Relaxed structures: InGa3P3As

A uniaxial stress strained InGa3P3As along [001]. Positive strain is tensile. Indices refer to the conventional cell of the ordered crystal (Amm2). The atoms and the rest of the lattice relaxed, so that the only stress is the imposed one.

InGa3P3As (Amm2), relaxed in HSE06 (our DFT code):
{"group": "Amm2", "cell": {"a": 3.976, "b": 7.963, "c": 11.271}, "sites": [["As", "2a", 0, 0, 0.3748], ["Ga", "2b", 0.5, 0, 0.5047], ["Ga", "4d", 0, 0.2449, 0.7478], ["In", "2b", 0.5, 0, 0.0003], ["P", "2a", 0, 0, 0.8649], ["P", "4e", 0.5, 0.2405, 0.6298]]}

InGa3P3As (Amm2), -1% uniaxial strain along [001], relaxed in HSE06 (our DFT code):
{"group": "Amm2", "cell": {"a": 3.988, "b": 7.989, "c": 11.159}, "sites": [["As", "2a", 0, 0, 0.3746], ["Ga", "2b", 0.5, 0, 0.5046], ["Ga", "4d", 0, 0.2448, 0.7478], ["In", "2b", 0.5, 0, 0.0005], ["P", "2a", 0, 0, 0.865], ["P", "4e", 0.5, 0.2403, 0.6298]]}

InGa3P3As (Amm2), -1% uniaxial strain along [001], relaxed in PBEsol (our DFT code):
{"group": "Amm2", "cell": {"a": 3.972, "b": 7.955, "c": 11.105}, "sites": [["As", "2a", 0, 0, 0.3746], ["Ga", "2b", 0.5, 0, 0.5046], ["Ga", "4d", 0, 0.2449, 0.7477], ["In", "2b", 0.5, 0, 0.0006], ["P", "2a", 0, 0, 0.8646], ["P", "4e", 0.5, 0.24, 0.63]]}

InGa3P3As (Amm2), -1% uniaxial strain along [001], relaxed in r2SCAN (our DFT code):
{"group": "Amm2", "cell": {"a": 3.981, "b": 7.977, "c": 11.143}, "sites": [["As", "2a", 0, 0, 0.3746], ["Ga", "2b", 0.5, 0, 0.5046], ["Ga", "4d", 0, 0.2447, 0.7478], ["In", "2b", 0.5, 0, 0.0006], ["P", "2a", 0, 0, 0.8645], ["P", "4e", 0.5, 0.2398, 0.63]]}

InGa3P3As (Amm2), -1% uniaxial strain along [001], relaxed in MS-B86bl (VASP):
{"group": "Amm2", "cell": {"a": 4.002, "b": 7.997, "c": 11.23}, "sites": [["As", "2a", 0, 0, 0.3737], ["Ga", "2b", 0.5, 0, 0.5034], ["Ga", "4d", 0, 0.2432, 0.7471], ["In", "2b", 0.5, 0, 0.0021], ["P", "2a", 0, 0, 0.8662], ["P", "4e", 0.5, 0.2389, 0.6301]]}

InGa3P3As (Amm2), -0.5% uniaxial strain along [001], relaxed in HSE06 (our DFT code):
{"group": "Amm2", "cell": {"a": 3.982, "b": 7.976, "c": 11.215}, "sites": [["As", "2a", 0, 0, 0.3747], ["Ga", "2b", 0.5, 0, 0.5047], ["Ga", "4d", 0, 0.2449, 0.7478], ["In", "2b", 0.5, 0, 0.0004], ["P", "2a", 0, 0, 0.8649], ["P", "4e", 0.5, 0.2404, 0.6298]]}

InGa3P3As (Amm2), -0.5% uniaxial strain along [001], relaxed in PBEsol (our DFT code):
{"group": "Amm2", "cell": {"a": 3.965, "b": 7.942, "c": 11.162}, "sites": [["As", "2a", 0, 0, 0.3747], ["Ga", "2b", 0.5, 0, 0.5047], ["Ga", "4d", 0, 0.245, 0.7478], ["In", "2b", 0.5, 0, 0.0005], ["P", "2a", 0, 0, 0.8646], ["P", "4e", 0.5, 0.2401, 0.63]]}

InGa3P3As (Amm2), -0.5% uniaxial strain along [001], relaxed in r2SCAN (our DFT code):
{"group": "Amm2", "cell": {"a": 3.975, "b": 7.964, "c": 11.199}, "sites": [["As", "2a", 0, 0, 0.3747], ["Ga", "2b", 0.5, 0, 0.5047], ["Ga", "4d", 0, 0.2448, 0.7478], ["In", "2b", 0.5, 0, 0.0005], ["P", "2a", 0, 0, 0.8644], ["P", "4e", 0.5, 0.2399, 0.63]]}

InGa3P3As (Amm2), +0.5% uniaxial strain along [001], relaxed in HSE06 (our DFT code):
{"group": "Amm2", "cell": {"a": 3.97, "b": 7.951, "c": 11.328}, "sites": [["As", "2a", 0, 0, 0.3749], ["Ga", "2b", 0.5, 0, 0.5048], ["Ga", "4d", 0, 0.245, 0.7478], ["In", "2b", 0.5, 0, 0.0002], ["P", "2a", 0, 0, 0.8648], ["P", "4e", 0.5, 0.2406, 0.6298]]}

InGa3P3As (Amm2), +0.5% uniaxial strain along [001], relaxed in PBEsol (our DFT code):
{"group": "Amm2", "cell": {"a": 3.952, "b": 7.916, "c": 11.274}, "sites": [["As", "2a", 0, 0, 0.3749], ["Ga", "2b", 0.5, 0, 0.5049], ["Ga", "4d", 0, 0.2452, 0.7478], ["In", "2b", 0.5, 0, 0.0003], ["P", "2a", 0, 0, 0.8644], ["P", "4e", 0.5, 0.2404, 0.63]]}

InGa3P3As (Amm2), +0.5% uniaxial strain along [001], relaxed in r2SCAN (our DFT code):
{"group": "Amm2", "cell": {"a": 3.962, "b": 7.939, "c": 11.312}, "sites": [["As", "2a", 0, 0, 0.375], ["Ga", "2b", 0.5, 0, 0.5049], ["Ga", "4d", 0, 0.245, 0.7479], ["In", "2b", 0.5, 0, 0.0002], ["P", "2a", 0, 0, 0.8643], ["P", "4e", 0.5, 0.2402, 0.63]]}

InGa3P3As (Amm2), +1% uniaxial strain along [001], relaxed in HSE06 (our DFT code):
{"group": "Amm2", "cell": {"a": 3.964, "b": 7.939, "c": 11.384}, "sites": [["As", "2a", 0, 0, 0.3751], ["Ga", "2b", 0.5, 0, 0.5049], ["Ga", "4d", 0, 0.2451, 0.7478], ["In", "2b", 0.5, 0, 0], ["P", "2a", 0, 0, 0.8647], ["P", "4e", 0.5, 0.2407, 0.6298]]}

InGa3P3As (Amm2), +1% uniaxial strain along [001], relaxed in PBEsol (our DFT code):
{"group": "Amm2", "cell": {"a": 3.946, "b": 7.903, "c": 11.33}, "sites": [["As", "2a", 0, 0, 0.3751], ["Ga", "2b", 0.5, 0, 0.505], ["Ga", "4d", 0, 0.2452, 0.7478], ["In", "2b", 0.5, 0, 0.0001], ["P", "2a", 0, 0, 0.8643], ["P", "4e", 0.5, 0.2405, 0.63]]}

InGa3P3As (Amm2), +1% uniaxial strain along [001], relaxed in r2SCAN (our DFT code):
{"group": "Amm2", "cell": {"a": 3.956, "b": 7.926, "c": 11.368}, "sites": [["As", "2a", 0, 0, 0.3751], ["Ga", "2b", 0.5, 0, 0.505], ["Ga", "4d", 0, 0.2451, 0.7479], ["In", "2b", 0.5, 0, 0.0001], ["P", "2a", 0, 0, 0.8642], ["P", "4e", 0.5, 0.2403, 0.63]]}

InGa3P3As (Amm2), +1% uniaxial strain along [001], other dimensions held, relaxed in HSE06 (our DFT code):
{"group": "Amm2", "cell": {"a": 3.976, "b": 7.963, "c": 11.384}, "sites": [["As", "2a", 0, 0, 0.375], ["Ga", "2b", 0.5, 0, 0.5049], ["Ga", "4d", 0, 0.245, 0.7479], ["In", "2b", 0.5, 0, 0], ["P", "2a", 0, 0, 0.8647], ["P", "4e", 0.5, 0.2407, 0.6298]]}

InGa3P3As (Amm2), +1% uniaxial strain along [001], other dimensions held, relaxed in PBEsol (our DFT code):
{"group": "Amm2", "cell": {"a": 3.959, "b": 7.929, "c": 11.33}, "sites": [["As", "2a", 0, 0, 0.375], ["Ga", "2b", 0.5, 0, 0.505], ["Ga", "4d", 0, 0.2451, 0.7478], ["In", "2b", 0.5, 0, 0.0002], ["P", "2a", 0, 0, 0.8644], ["P", "4e", 0.5, 0.2404, 0.6299]]}

InGa3P3As (Amm2), +1% uniaxial strain along [001], other dimensions held, relaxed in r2SCAN (our DFT code):
{"group": "Amm2", "cell": {"a": 3.969, "b": 7.951, "c": 11.368}, "sites": [["As", "2a", 0, 0, 0.375], ["Ga", "2b", 0.5, 0, 0.5049], ["Ga", "4d", 0, 0.2449, 0.7479], ["In", "2b", 0.5, 0, 0.0001], ["P", "2a", 0, 0, 0.8642], ["P", "4e", 0.5, 0.2403, 0.63]]}

InGa3P3As (Amm2), +1% uniaxial strain along [001], other dimensions held, relaxed in MS-B86bl (VASP):
{"group": "Amm2", "cell": {"a": 3.993, "b": 7.966, "c": 11.457}, "sites": [["As", "2a", 0, 0, 0.3742], ["Ga", "2b", 0.5, 0, 0.5038], ["Ga", "4d", 0, 0.2431, 0.7472], ["In", "2b", 0.5, 0, 0.0012], ["P", "2a", 0, 0, 0.866], ["P", "4e", 0.5, 0.2394, 0.6302]]}
